Relaxed structures from a DFT study of interstitial Pd in AlN (P63mc)

They can include metastable forms and reference structures, such as a clean host or a free molecule. Learned potentials proposed many of the starting structures, and made any amorphous part.

A periodic cell (Al78N78Pd, charge -1, atomic moments summing to 0.4 μB), relaxed in r2SCAN:
157
Lattice="10.8748 2.6908 4.9791 6.2141 5.3816 -9.9581 -1.5535 8.0724 9.9581" pbc="T T T"
Al 7.763 6.268 -7.463
N 4.683 6.279 -5.574
N 7.749 6.286 -5.565
N 10.849 6.287 -5.55
Al 4.669 4.488 -4.991
Al 7.763 4.489 -4.975
Al 9.293 7.192 -4.955
Al 12.406 7.176 -4.958
Al 6.209 7.141 -4.852
N 6.243 8.944 -4.714
N 4.658 4.477 -3.096
N 7.782 4.472 -3.07
N 12.417 7.176 -3.059
N 15.515 7.174 -3.063
N 10.908 9.872 -3.056
N 14.001 9.86 -3.1
N 9.32 7.178 -3.049
N 6.216 7.051 -2.945
N 7.891 9.926 -2.929
Al 6.223 8.968 -2.693
Al 3.132 3.564 -2.532
Al 6.216 3.593 -2.496
Al 10.869 6.273 -2.467
Al 13.972 6.281 -2.475
Al 12.452 8.973 -2.472
Al 15.555 8.98 -2.494
Al 4.642 6.253 -2.444
Al 7.785 6.251 -2.432
Al 9.371 8.97 -2.422
N 1.6 0.859 -0.65
N 3.152 3.561 -0.648
N 6.205 3.6 -0.595
N 4.625 6.266 -0.552
N 10.875 6.255 -0.561
N 13.979 6.281 -0.576
N 12.436 8.945 -0.568
N 6.221 8.966 -0.632
N 13.905 11.587 -0.625
N 7.782 11.677 -0.551
N 10.891 11.685 -0.567
N 7.791 6.266 -0.538
N 9.359 8.952 -0.532
N 4.655 11.698 -0.53
Al 1.678 4.548 -0.144
Al 3.11 1.786 -0.008
Al 4.668 4.48 0.014
Al 7.764 4.466 0.005
Al 10.863 4.452 0.012
Al 3.091 7.179 0.038
Al 6.206 7.191 -0.044
Al 9.336 7.163 0.035
Al 12.423 7.161 0.014
Al 4.672 9.858 -0.048
Al 7.759 9.855 -0.046
Al 10.901 9.894 0.007
Al 13.996 9.857 0.001
Al 6.233 12.546 0.026
Al 9.338 12.565 0.017
N 0.02 1.642 1.714
N 1.649 4.493 1.72
N 3.094 1.794 1.896
N 4.658 4.472 1.909
N 7.739 4.483 1.896
N 10.873 4.479 1.938
N 3.078 7.158 1.925
N 6.19 7.178 1.874
N 12.424 7.169 1.935
N 4.65 9.864 1.881
N 7.755 9.866 1.874
N 10.872 9.879 1.898
N 13.991 9.875 1.907
N 6.216 12.55 1.915
N 9.304 12.566 1.915
N 9.328 7.162 1.951
N 12.374 12.546 1.969
N 15.448 12.597 2.126
Al 7.726 6.273 2.449
Al 9.311 8.995 2.441
Al 3.097 3.587 2.495
Al 6.2 3.578 2.501
Al 9.279 3.589 2.467
Al 1.515 6.228 2.503
Al 4.646 6.274 2.485
Al 10.88 6.265 2.505
Al 3.1 8.962 2.475
Al 6.201 8.97 2.458
Al 12.429 8.997 2.455
Al 4.653 11.654 2.473
Al 7.76 11.654 2.483
Al 10.839 11.665 2.513
Al 12.415 14.342 2.516
Al 9.307 14.353 2.505
Al 13.925 11.659 2.576
N 9.265 3.562 4.348
N 7.728 6.266 4.338
N 9.309 9.011 4.33
N 12.421 9.009 4.339
N 3.099 3.601 4.4
N 6.2 3.583 4.398
N 1.577 6.278 4.416
N 4.659 6.275 4.388
N 3.114 8.972 4.374
N 6.212 8.97 4.366
N 4.663 11.663 4.377
N 7.756 11.669 4.383
N 10.841 11.67 4.41
N 12.399 14.346 4.419
N 10.891 6.247 4.495
N 13.943 11.651 4.458
Al 10.874 4.303 4.82
Al 9.228 7.233 4.835
Al 4.657 4.489 4.997
Al 7.751 4.484 4.969
Al 3.119 7.186 4.984
Al 6.198 7.18 4.971
Al 1.565 9.862 4.96
Al 4.659 9.872 4.957
Al 7.751 9.883 4.96
Al 10.864 9.88 4.961
Al 9.296 12.563 4.999
Al 12.396 12.556 5.007
Al 13.949 15.237 5
Al 1.602 4.505 5.138
Al 10.948 6.156 6.53
N 9.256 7.22 6.689
N 4.653 9.883 6.848
N 10.882 9.882 6.846
N 0.001 7.152 6.889
N 3.13 7.197 6.886
N 6.221 7.181 6.86
N 1.564 9.853 6.852
N 7.754 9.876 6.852
N 9.31 12.554 6.902
N 12.411 12.563 6.903
Al 0.028 8.943 7.426
Al 6.198 8.978 7.448
Al 9.314 9.019 7.439
Al 1.584 6.309 7.52
Al 4.681 6.293 7.496
Al 7.781 6.272 7.46
Al 3.124 8.978 7.466
Al 7.762 11.642 7.502
Al 10.869 11.656 7.481
Pd 10.441 7.026 8.451
N 6.133 9.008 9.316
N 9.322 9.078 9.349
N 3.097 8.974 9.367
N 7.754 11.629 9.403
N 10.881 11.664 9.384
Al 6.27 7.241 10.01
Al 7.721 9.768 10.012
Al 4.635 9.88 9.956
Al 10.882 9.859 9.967
Al 8.959 7.33 10.228
N 4.646 9.864 11.865
N 7.738 9.891 11.916
Al 9.294 9.006 12.52

A periodic cell (Al32N32Pd, charge -1, atomic moments summing to 0.4 μB), relaxed in r2SCAN:
65
Lattice="7.7677 2.6908 -4.9791 -1.5535 8.0724 -4.9791 7.7677 2.6908 4.9791" pbc="T T T"
N 4.74 9.771 -8.045
N 7.741 9.863 -8.028
Al 6.247 8.932 -7.426
N 4.706 6.269 -5.62
N 7.803 6.257 -5.552
N 3.135 9.009 -5.616
N 6.239 8.962 -5.548
N 9.336 8.976 -5.54
N 10.874 11.707 -5.495
Al 3.1 7.214 -5.059
Al 7.803 4.472 -4.963
Al 6.238 7.157 -4.969
Al 9.345 7.172 -4.975
Al 4.683 9.881 -5.004
Al 7.774 9.872 -4.955
Al 0.044 7.181 -4.941
Al 10.873 9.901 -4.926
Al 12.472 12.552 -4.948
N 4.727 3.868 -3.266
Pd 3.686 5.573 -3.245
N 2.819 7.414 -3.19
N 1.496 4.423 -3.079
N 7.806 4.475 -3.072
N 10.902 4.518 -3.06
N 9.358 7.184 -3.094
N 12.45 7.178 -3.088
N 6.399 7.26 -3.104
N 4.688 9.947 -3.137
N 7.771 9.875 -3.071
N 14.03 9.849 -3.019
N 10.868 9.865 -3.048
Al 0.005 3.544 -2.455
Al 6.293 3.501 -2.493
Al 9.37 3.587 -2.481
Al 1.498 6.284 -2.454
Al 7.826 6.274 -2.489
Al 10.891 6.293 -2.516
Al 6.218 9.033 -2.471
Al 9.311 8.964 -2.496
Al 12.445 8.972 -2.524
Al 10.889 11.675 -2.519
Al 3.093 3.434 -2.448
Al 3.175 9.038 -2.434
Al 4.852 6.988 -2.136
N 14.074 6.247 -0.656
N 1.592 0.893 -0.56
N 3.132 3.573 -0.566
N 6.248 3.606 -0.608
N 9.336 3.581 -0.59
N 7.796 6.278 -0.592
N 10.865 6.261 -0.645
N 6.276 8.982 -0.551
N 9.319 8.961 -0.617
N 4.731 6.338 -0.397
Al 12.49 7.064 -0.098
Al 3.148 1.783 0.037
Al 4.691 4.497 -0.023
Al 7.797 4.491 -0.006
Al 10.866 4.503 0.029
Al 9.351 7.174 -0.004
Al 6.317 7.21 0.105
N 10.817 4.383 1.912
N 7.795 4.48 1.889
Al 6.246 3.612 2.448
Al 9.306 3.55 2.521

A periodic cell (Al32N32Pd, charge -1, atomic moments summing to 0.7 μB), relaxed in r2SCAN:
65
Lattice="7.7677 2.6908 -4.9791 -1.5535 8.0724 -4.9791 7.7677 2.6908 4.9791" pbc="T T T"
N 7.837 9.904 -8.007
N 4.77 9.934 -7.924
Al 6.308 9.015 -7.431
N 4.76 6.235 -5.586
N 7.857 6.226 -5.574
N 6.27 8.997 -5.584
N 3.128 9.055 -5.588
N 9.309 8.966 -5.481
Al 3.086 7.151 -5.426
Al 6.32 7.19 -5.125
Al 4.726 9.929 -5.131
Al 7.789 4.461 -4.949
Al 0.034 7.182 -4.914
Al 9.342 7.166 -4.944
Al 7.763 9.888 -4.94
N 10.813 11.652 -4.764
Al 12.457 12.536 -4.841
Al 10.717 9.778 -4.523
N 3.002 7.105 -3.527
N 6.362 7.188 -3.251
N 4.757 9.941 -3.263
N 4.692 4.475 -3.158
N 7.811 4.497 -3.059
N 10.883 4.486 -3.138
Al 4.681 6.34 -3.118
N 9.352 7.146 -3.055
Al 3.176 8.937 -3.1
N 7.741 9.874 -3.052
N 1.592 4.527 -3.038
N 12.454 7.044 -2.925
N 14.109 9.923 -2.946
N 10.801 9.825 -2.652
Al 12.512 8.921 -2.642
Al 10.87 11.749 -2.635
Al 0.085 3.587 -2.458
Al 9.368 3.604 -2.461
Al 6.242 3.659 -2.476
Al 1.65 6.338 -2.472
Al 7.782 6.277 -2.481
Al 6.155 8.924 -2.487
Al 3.138 3.671 -2.444
Al 10.879 6.223 -2.441
Al 9.194 8.894 -2.408
Pd 4.105 7.729 -1.346
N 1.557 0.879 -0.557
N 3.143 3.645 -0.559
N 9.322 3.612 -0.555
N 6.212 3.674 -0.604
N 10.846 6.249 -0.556
N 14.03 6.206 -0.57
N 7.749 6.291 -0.567
N 9.223 8.898 -0.591
N 6.263 8.991 -0.523
Al 3.091 1.834 -0.085
Al 12.454 7.109 -0.098
Al 7.76 4.509 0.025
Al 4.677 4.446 0.146
Al 6.236 7.193 0.131
Al 9.313 7.178 0.052
Al 10.816 4.512 0.154
N 4.63 6.248 0.238
N 7.77 4.499 1.917
N 10.772 4.578 2.057
Al 6.265 3.534 2.516
Al 9.291 3.581 2.544

A periodic cell (Al78N78Pd, charge +1, atomic moments summing to 0.8 μB), relaxed in r2SCAN:
157
Lattice="10.8748 2.6908 4.9791 6.2141 5.3816 -9.9581 -1.5535 8.0724 9.9581" pbc="T T T"
Al 7.777 6.274 -7.471
N 4.681 6.273 -5.55
N 7.794 6.292 -5.572
N 10.863 6.294 -5.569
Al 4.665 4.481 -4.961
Al 6.234 7.173 -4.967
Al 12.417 7.183 -4.955
Al 9.333 7.119 -4.86
N 9.349 8.957 -4.793
N 7.771 4.482 -3.087
N 6.227 7.181 -3.068
N 12.433 7.178 -3.052
N 15.534 7.178 -3.062
N 14.011 9.863 -3.061
N 4.659 4.477 -3.038
N 9.327 7.088 -2.966
N 7.677 9.902 -2.887
N 10.986 9.915 -2.925
Al 9.344 8.972 -2.612
Al 3.114 3.568 -2.484
Al 6.242 3.567 -2.519
Al 4.664 6.3 -2.513
Al 13.985 6.28 -2.469
Al 15.558 8.971 -2.477
Al 7.758 6.257 -2.444
Al 10.897 6.262 -2.436
Al 6.163 8.955 -2.402
Al 12.482 8.96 -2.417
N 1.496 0.847 -0.643
N 6.256 3.565 -0.624
N 4.661 6.314 -0.619
N 7.748 6.262 -0.556
N 13.991 6.266 -0.558
N 9.324 8.967 -0.626
N 4.643 11.649 -0.579
N 13.983 11.657 -0.586
N 3.115 3.549 -0.493
N 10.896 6.268 -0.544
N 12.46 8.946 -0.529
N 6.186 8.963 -0.528
N 7.764 11.688 -0.539
N 10.89 11.67 -0.549
Al 3.107 1.579 -0.175
Al 4.781 4.547 -0.132
Al 7.789 4.473 0.016
Al 10.875 4.471 0
Al 3.104 7.201 -0.019
Al 6.216 7.181 0.032
Al 9.317 7.187 -0.028
Al 12.442 7.161 0.04
Al 4.642 9.869 0.034
Al 7.779 9.859 -0.022
Al 10.869 9.854 -0.03
Al 14.001 9.871 0.01
Al 6.184 12.53 0.026
Al 9.342 12.535 0.031
Al 12.438 12.559 0.018
Al 3.113 3.448 1.435
N 3.109 1.662 1.73
N 1.499 4.531 1.699
N 4.687 4.476 1.784
N 0.021 1.804 1.896
N 7.756 4.471 1.913
N 10.855 4.471 1.888
N 3.106 7.197 1.88
N 6.201 7.164 1.92
N 9.304 7.177 1.882
N 4.651 9.872 1.928
N 7.764 9.865 1.892
N 10.862 9.869 1.882
N 13.991 9.882 1.899
N 6.199 12.552 1.918
N 9.323 12.555 1.918
N 12.426 12.563 1.912
N 15.523 12.551 1.909
N 12.437 7.164 1.961
Al 1.527 6.337 2.427
Al 10.838 6.263 2.449
Al 12.423 9.004 2.442
Al 6.202 3.576 2.505
Al 9.309 3.575 2.499
Al 4.65 6.277 2.494
Al 7.763 6.272 2.492
Al 3.104 8.979 2.502
Al 6.216 8.97 2.486
Al 9.314 8.969 2.472
Al 4.653 11.661 2.511
Al 7.765 11.653 2.486
Al 10.873 11.659 2.486
Al 13.971 11.672 2.5
Al 9.32 14.345 2.49
Al 12.421 14.353 2.501
Pd 2.862 4.452 3.372
N 10.834 6.26 4.343
N 12.421 9.028 4.335
N -0.003 3.588 4.403
N 6.207 3.595 4.406
N 9.314 3.581 4.397
N 1.551 6.237 4.396
N 4.686 6.275 4.415
N 7.767 6.274 4.395
N 3.106 8.952 4.407
N 6.224 8.973 4.384
N 9.322 8.967 4.38
N 4.66 11.662 4.409
N 7.772 11.663 4.389
N 10.87 11.676 4.388
N 13.972 11.677 4.396
N 12.414 14.361 4.402
Al 12.32 7.251 4.794
Al 7.774 4.483 4.995
Al 10.861 4.478 4.971
Al 3.121 7.156 4.997
Al 6.232 7.19 4.989
Al 9.306 7.177 4.977
Al 1.558 9.853 4.993
Al 4.672 9.859 4.968
Al 7.772 9.871 4.975
Al 10.855 9.893 4.958
Al 6.224 12.559 4.975
Al 9.32 12.565 4.98
Al 12.419 12.568 4.987
Al 13.971 15.246 4.994
Al 1.423 4.471 5.245
Al 4.753 4.511 5.165
N 3.11 7.144 6.886
N -0.006 7.161 6.87
N 6.232 7.192 6.888
N 9.332 7.175 6.879
N 1.554 9.849 6.917
N 4.674 9.854 6.862
N 7.775 9.873 6.875
N 10.856 9.887 6.864
N 9.332 12.559 6.885
N 12.427 12.563 6.892
Al -0.038 8.945 7.431
Al 3.142 8.939 7.43
Al 1.541 6.309 7.539
Al 4.692 6.308 7.528
Al 7.775 6.279 7.475
Al 10.886 6.284 7.464
Al 6.233 8.975 7.471
Al 9.315 8.97 7.464
Al 7.775 11.664 7.464
Al 10.874 11.67 7.473
N 3.163 8.921 9.315
N 6.228 8.967 9.371
N 9.32 8.961 9.365
N 10.885 11.645 9.378
N 7.776 11.654 9.365
Al 9.305 7.171 9.968
Al 4.678 9.851 9.954
Al 7.772 9.863 9.964
Al 10.86 9.852 9.959
N 4.65 9.866 11.855
N 7.764 9.86 11.864
Al 9.313 8.959 12.459

A periodic cell (Al32N32Pd, charge +4), relaxed in HSE06:
65
Lattice="7.7677 2.6908 -4.9791 -1.5535 8.0724 -4.9791 7.7677 2.6908 4.9791" pbc="T T T"
N 4.754 9.925 -7.996
N 7.747 9.888 -8.011
Al 6.22 8.74 -7.598
Al 3.137 8.955 -7.453
N 4.693 6.319 -5.563
N 3.189 8.97 -5.581
N 6.291 9.072 -5.599
N 7.797 6.313 -5.507
N 9.357 8.977 -5.505
N 10.893 11.674 -5.516
Al 7.703 4.522 -5.077
Al 12.444 12.571 -4.979
Al 3.135 7.19 -4.941
Al 6.239 7.16 -4.941
Al 9.375 7.186 -4.938
Al 4.661 9.839 -4.88
Al 10.916 9.874 -4.949
Al 7.891 9.808 -4.756
Al 9.492 3.677 -3.369
N 11.016 4.553 -3.155
N 4.556 4.573 -3.128
N 6.246 7.181 -3.061
N 9.358 7.167 -3.051
N 12.469 7.159 -3.084
N 14.004 9.735 -3.104
N 10.921 9.873 -3.056
N 1.522 4.527 -3.043
N 7.778 4.455 -3.039
N 3.096 7.223 -3.05
N 4.711 9.864 -3.026
N 7.815 9.847 -2.897
Al 6.011 3.71 -2.617
Al 3.066 3.629 -2.506
Al 4.643 6.339 -2.487
Al 10.906 6.287 -2.475
Al 12.437 8.934 -2.474
Al 0.036 3.596 -2.419
Al 1.598 6.299 -2.409
Al 7.817 6.309 -2.429
Al 6.232 8.95 -2.421
Al 9.402 8.944 -2.427
Al 3.143 8.985 -2.441
Pd 7.956 2.796 -1.727
N 3.166 3.639 -0.624
N 6.34 3.578 -0.616
N 4.685 6.283 -0.602
N 10.87 6.27 -0.585
N 7.799 6.277 -0.549
N 13.954 6.285 -0.538
N 6.21 8.945 -0.524
N 9.37 8.965 -0.534
N 1.611 0.922 -0.375
N 9.252 3.535 -0.324
Al 3.295 1.896 -0.089
Al 7.786 9.78 -0.098
Al 4.668 4.539 0.013
Al 10.898 4.498 0.001
Al 6.228 7.132 -0.017
Al 9.343 7.181 0.04
Al 12.385 7.214 -0.033
Al 7.786 4.593 0.218
N 10.895 4.493 1.935
N 7.799 4.482 2.079
Al 6.214 3.575 2.543
Al 9.372 3.586 2.561

A periodic cell (Al32N32Pd, charge +3, net moment 1 μB), relaxed in HSE06:
65
Lattice="7.7677 2.6908 -4.9791 -1.5535 8.0724 -4.9791 7.7677 2.6908 4.9791" pbc="T T T"
N 4.651 9.859 -8.075
N 7.749 9.887 -8.039
Al 6.164 8.812 -7.595
N 4.699 6.316 -5.563
N 3.197 8.96 -5.58
N 6.295 9.066 -5.588
N 10.876 11.661 -5.551
N 7.796 6.32 -5.51
N 9.348 8.976 -5.512
Al 7.697 4.524 -5.092
Al 10.907 9.871 -4.958
Al 12.416 12.547 -4.993
Al 3.14 7.184 -4.942
Al 6.243 7.188 -4.95
Al 9.372 7.187 -4.934
Al 4.677 9.847 -4.901
Al 7.893 9.827 -4.748
Al 9.479 3.677 -3.402
N 11.009 4.55 -3.178
N 7.769 4.458 -3.076
N 4.592 4.552 -3.114
N 3.102 7.205 -3.053
N 6.242 7.178 -3.064
N 12.463 7.165 -3.082
N 13.995 9.781 -3.093
N 10.9 9.85 -3.062
N 1.531 4.521 -3.044
N 9.35 7.155 -3.045
N 4.703 9.864 -3.037
N 7.808 9.83 -2.88
Al 6.042 3.622 -2.626
Al 3.083 3.641 -2.487
Al 4.656 6.321 -2.484
Al 10.907 6.279 -2.475
Al 12.437 8.942 -2.477
Al 3.13 8.977 -2.461
Al 10.896 11.627 -2.481
Al 0.022 3.622 -2.416
Al 1.581 6.302 -2.422
Al 7.803 6.288 -2.438
Al 6.221 8.943 -2.428
Al 9.393 8.928 -2.422
Pd 8.053 2.859 -1.689
N 6.341 3.584 -0.611
N 3.168 3.653 -0.61
N 4.687 6.286 -0.596
N 10.885 6.277 -0.58
N 7.797 6.276 -0.548
N 13.951 6.273 -0.547
N 6.204 8.945 -0.539
N 9.373 8.957 -0.533
N 1.609 0.923 -0.397
Al 3.292 1.893 -0.119
N 9.341 3.589 -0.119
Al 7.782 9.78 -0.112
Al 4.693 4.534 0.01
Al 6.227 7.142 -0.007
Al 9.348 7.173 0.04
Al 12.401 7.215 -0.021
Al 10.932 4.515 0.059
Al 7.801 4.59 0.23
N 10.911 4.513 1.994
N 7.772 4.502 2.098
Al 6.203 3.574 2.541
Al 9.362 3.593 2.51

A periodic cell (Al32N32Pd, charge +2, net moment 2 μB), relaxed in HSE06:
65
Lattice="7.7677 2.6908 -4.9791 -1.5535 8.0724 -4.9791 7.7677 2.6908 4.9791" pbc="T T T"
N 4.658 9.91 -8.062
N 7.768 9.892 -8.062
Al 3.108 8.959 -7.453
Al 6.2 8.96 -7.434
N 7.764 6.379 -5.702
N 4.683 6.262 -5.566
N 9.32 8.947 -5.579
N 3.099 8.954 -5.566
N 6.205 8.966 -5.56
N 10.82 11.601 -5.603
Al 12.327 12.452 -5.081
Al 4.674 4.482 -4.966
Al 3.14 7.16 -4.989
Al 6.218 7.162 -4.981
Al 9.312 7.157 -4.99
Al 4.645 9.813 -4.952
Al 7.775 9.804 -4.958
Al 10.86 9.831 -4.982
Pd 7.774 3.117 -4.152
N 1.597 4.524 -3.118
N 4.666 4.475 -3.061
N 10.865 4.469 -3.068
N 9.308 7.141 -3.092
N 3.115 7.159 -3.1
N 6.227 7.15 -3.083
N 12.377 7.19 -3.068
N 4.652 9.81 -3.071
N 7.78 9.8 -3.076
N 10.882 9.875 -3.09
N 13.93 9.909 -3.112
N 7.766 4.464 -2.564
Al 3.105 3.593 -2.478
Al 1.587 6.286 -2.489
Al 4.665 6.273 -2.497
Al 10.857 6.263 -2.481
Al 3.091 8.929 -2.517
Al 6.216 8.937 -2.512
Al 9.359 8.929 -2.528
Al 12.42 8.972 -2.478
Al 7.767 6.302 -2.436
Al 6.113 3.61 -2.279
Al 9.416 3.602 -2.28
Al -0.001 1.915 -0.967
N 1.583 0.863 -0.683
N 13.956 6.248 -0.678
N 3.087 3.568 -0.587
N 4.652 6.269 -0.601
N 10.904 6.252 -0.587
N 9.403 8.917 -0.639
N 6.218 8.968 -0.609
N 7.77 6.306 -0.504
N 6.155 3.563 -0.409
N 9.355 3.557 -0.41
Al 7.886 9.752 -0.106
Al 3.1 1.786 0.007
Al 4.591 4.501 0.035
Al 7.757 4.485 -0.042
Al 10.91 4.49 0.038
Al 6.18 7.175 -0.01
Al 9.373 7.157 -0.015
N 10.914 4.498 1.911
N 7.766 4.506 2.041
Al 6.118 3.527 2.344
Al 9.411 3.516 2.342
Al 7.766 6.445 2.331

A periodic cell (Al32N32Pd, charge +1, net moment 1 μB), relaxed in HSE06:
65
Lattice="7.7677 2.6908 -4.9791 -1.5535 8.0724 -4.9791 7.7677 2.6908 4.9791" pbc="T T T"
N 4.656 9.905 -8.051
N 7.796 9.855 -8.039
Al 3.113 8.952 -7.455
Al 6.209 8.98 -7.456
N 7.76 6.404 -5.76
N 4.672 6.256 -5.561
N 3.091 8.942 -5.566
N 9.341 8.937 -5.565
N 6.206 8.963 -5.57
N 10.874 11.619 -5.578
Al 12.41 12.495 -5.05
Al 9.298 7.145 -4.993
Al 3.12 7.156 -4.98
Al 6.224 7.156 -5.001
Al 4.642 9.79 -4.954
Al 7.784 9.783 -4.957
Al 10.872 9.839 -4.976
Pd 7.719 3.443 -4.137
N 1.621 4.518 -3.115
N 4.669 4.462 -3.065
N 10.877 4.454 -3.063
N 6.239 7.125 -3.096
N 9.299 7.132 -3.084
N 3.124 7.155 -3.087
N 12.366 7.185 -3.069
N 4.662 9.786 -3.086
N 7.774 9.785 -3.083
N 10.869 9.862 -3.081
N 13.904 9.914 -3.113
Al 3.107 3.579 -2.475
Al 1.594 6.27 -2.476
Al 4.672 6.259 -2.501
Al 10.852 6.251 -2.478
Al 3.112 8.927 -2.493
Al 6.219 8.915 -2.507
Al 9.34 8.93 -2.502
Al 12.411 8.967 -2.474
Al 7.769 6.303 -2.384
Al 9.436 3.548 -2.283
Al 6.097 3.579 -2.257
N 7.779 4.469 -2.316
Al -0.01 1.937 -1.047
N 1.569 0.867 -0.703
N 13.95 6.237 -0.744
N 3.078 3.557 -0.583
N 4.651 6.252 -0.604
N 10.896 6.255 -0.586
N 6.214 8.934 -0.625
N 9.355 8.955 -0.612
N 6.124 3.535 -0.382
N 9.411 3.522 -0.396
N 7.773 6.354 -0.447
Al 7.775 4.476 -0.261
Al 3.086 1.769 0.003
Al 4.579 4.491 0.041
Al 10.938 4.486 0.04
Al 6.167 7.18 -0.006
Al 9.376 7.189 -0.003
Al 12.456 7.157 -0.003
Al 7.795 9.801 -0.048
N 10.918 4.49 1.913
N 7.766 4.51 2.009
Al 6.133 3.518 2.286
Al 9.393 3.514 2.309
Al 7.763 6.442 2.252

A periodic cell (Al32N32Pd), relaxed in HSE06:
65
Lattice="7.7677 2.6908 -4.9791 -1.5535 8.0724 -4.9791 7.7677 2.6908 4.9791" pbc="T T T"
N 4.631 9.849 -8.023
N 7.809 9.817 -8.018
Al 6.203 8.977 -7.458
N 7.758 6.402 -5.786
N 4.666 6.256 -5.561
N 3.087 8.928 -5.558
N 9.354 8.929 -5.559
N 6.206 8.953 -5.569
N 10.905 11.633 -5.567
Al 6.229 7.148 -5.004
Al 9.291 7.133 -4.997
Al 3.112 7.151 -4.972
Al 4.637 9.786 -4.965
Al 7.788 9.777 -4.971
Al 10.879 9.847 -4.974
Al 12.44 12.563 -4.997
Pd 7.8 3.636 -4.072
N 10.888 4.448 -3.06
N 1.63 4.504 -3.11
N 4.667 4.455 -3.07
N 3.129 7.149 -3.078
N 6.237 7.134 -3.091
N 9.29 7.13 -3.082
N 12.352 7.184 -3.09
N 4.66 9.786 -3.097
N 7.77 9.775 -3.099
N 10.858 9.845 -3.079
N 13.897 9.903 -3.11
Al 3.115 3.564 -2.48
Al 4.678 6.249 -2.502
Al 10.845 6.245 -2.485
Al 1.599 6.256 -2.468
Al 3.121 8.926 -2.48
Al 6.213 8.929 -2.499
Al 9.328 8.927 -2.496
Al 12.405 8.959 -2.478
Al 10.873 11.624 -2.468
Al 7.762 6.317 -2.36
Al 9.414 3.544 -2.309
Al 6.131 3.555 -2.311
N 7.767 4.511 -2.235
Al -0.006 1.909 -1.051
N 1.607 0.851 -0.772
N 13.92 6.249 -0.773
N 3.071 3.546 -0.587
N 4.655 6.252 -0.606
N 10.884 6.257 -0.594
N 6.212 8.959 -0.613
N 9.34 8.961 -0.605
N 6.114 3.519 -0.403
N 9.417 3.513 -0.404
N 7.766 6.375 -0.414
Al 7.766 4.475 -0.259
Al 3.073 1.752 -0.004
Al 4.581 4.479 0.02
Al 10.944 4.48 0.023
Al 6.158 7.2 0.001
Al 9.374 7.197 0.005
Al 12.459 7.151 -0.012
Al 7.777 9.845 -0.022
N 10.926 4.485 1.891
N 7.761 4.498 1.986
Al 7.761 6.428 2.237
Al 6.116 3.518 2.294
Al 9.403 3.507 2.295

A periodic cell (Al32N32Pd, charge -1, net moment 1 μB), relaxed in HSE06:
65
Lattice="7.7677 2.6908 -4.9791 -1.5535 8.0724 -4.9791 7.7677 2.6908 4.9791" pbc="T T T"
Pd 7.013 10.315 -8.907
N 4.613 9.86 -7.951
Al 3.076 8.981 -7.413
Al 6.158 8.918 -7.238
N 7.842 9.83 -7.082
N 4.626 6.279 -5.539
N 7.759 6.261 -5.541
N 3.053 8.954 -5.521
N 10.887 11.68 -5.539
N 6.105 8.918 -5.33
N 9.449 8.898 -5.33
Al 7.785 9.859 -5.156
Al 7.775 4.408 -4.968
Al 3.056 7.164 -4.96
Al 12.507 12.591 -4.965
Al 4.632 4.503 -4.945
Al 6.192 7.099 -4.94
Al 9.33 7.097 -4.929
Al 4.567 9.893 -4.949
Al 10.949 9.901 -4.929
N 6.197 7.104 -3.092
N 9.31 7.106 -3.061
N 12.385 7.202 -3.06
N 4.564 9.922 -3.088
N 10.931 9.913 -3.061
N 1.559 4.507 -3.036
N 4.647 4.494 -3.046
N 7.753 4.529 -2.974
N 10.85 4.492 -3.022
N 3.093 7.163 -3.037
N 7.764 9.869 -2.971
N 13.965 9.888 -3.022
Al 6.091 8.919 -2.715
Al 9.423 8.913 -2.672
Al -0.011 3.615 -2.451
Al 6.202 3.597 -2.454
Al 3.114 3.593 -2.445
Al 4.661 6.273 -2.446
Al 7.744 6.301 -2.435
Al 10.869 6.281 -2.446
Al 3.081 8.969 -2.449
Al 12.425 8.976 -2.447
Al 1.62 6.243 -2.298
Al 9.342 3.67 -2.25
N 6.093 8.863 -0.853
Al 7.778 9.852 -0.943
N 1.584 1.048 -0.841
N 9.39 8.931 -0.758
N 3.125 3.567 -0.553
N 6.19 3.604 -0.562
N 4.689 6.275 -0.553
N 10.859 6.31 -0.559
N 13.914 6.319 -0.592
N 7.755 6.334 -0.543
N 9.313 3.713 -0.347
Al 3.056 1.764 0.024
Al 4.64 4.498 0.032
Al 10.932 4.545 0.044
Al 7.7 4.555 0.034
Al 6.215 7.238 0.023
Al 9.307 7.228 0.02
N 7.675 4.543 1.895
N 10.926 4.538 1.892
Al 9.304 3.719 2.273
Al 6.164 3.618 2.512

A periodic cell (Al32N32Pd, charge -2), relaxed in HSE06:
65
Lattice="7.7677 2.6908 -4.9791 -1.5535 8.0724 -4.9791 7.7677 2.6908 4.9791" pbc="T T T"
N 7.816 9.852 -8.085
N 4.627 9.706 -8.048
Al 6.263 8.974 -7.463
Al 3.066 8.99 -7.419
N 7.718 6.384 -5.675
N 4.615 6.357 -5.601
N 9.305 8.988 -5.565
N 3.055 8.981 -5.52
N 6.175 8.99 -5.534
N 10.883 11.694 -5.518
Al 7.844 4.567 -5.15
Al 0.005 7.205 -4.969
Al 6.184 7.192 -4.966
Al 7.753 9.889 -4.968
Al 3.074 7.199 -4.933
Al 9.258 7.187 -4.941
Al 10.834 9.908 -4.948
Al 12.423 12.612 -4.942
Al 4.593 9.779 -4.808
N 8.341 4.915 -3.425
Pd 6.264 4.8 -3.288
N 4.255 4.704 -3.185
N 1.484 4.504 -3.087
N 6.194 7.323 -3.063
N 9.35 7.348 -3.059
N 7.754 9.906 -3.074
N 10.83 9.923 -3.065
N 13.946 9.881 -3.109
N 10.896 4.498 -3.023
N 12.364 7.239 -3.044
N 3.068 7.272 -3.043
N 4.64 9.87 -2.97
Al 1.56 6.294 -2.486
Al 10.814 6.292 -2.505
Al 4.593 6.376 -2.452
Al 7.836 6.423 -2.483
Al 12.384 9.033 -2.5
Al 9.313 9.062 -2.455
Al 3.026 3.624 -2.45
Al 9.153 3.591 -2.411
Al 3.068 9.02 -2.413
Al 6.215 9.051 -2.433
Al 6.673 3.079 -2.006
N 1.579 0.875 -0.683
N 13.96 6.302 -0.655
N 4.62 6.308 -0.556
N 7.753 6.295 -0.585
N 10.825 6.293 -0.623
N 6.215 9.004 -0.553
N 9.315 8.988 -0.57
N 3.039 3.602 -0.549
N 9.404 3.615 -0.462
N 6.097 3.503 -0.288
Al 12.34 7.236 -0.064
Al 4.582 4.505 0.039
Al 7.76 4.457 -0.036
Al 10.907 4.537 0.039
Al 6.191 7.198 -0.007
Al 9.308 7.193 0.016
Al 3.035 1.809 0.081
N 7.752 4.518 1.895
N 10.881 4.544 1.93
Al 6.17 3.626 2.433
Al 9.324 3.626 2.428
Al 7.717 6.317 2.433
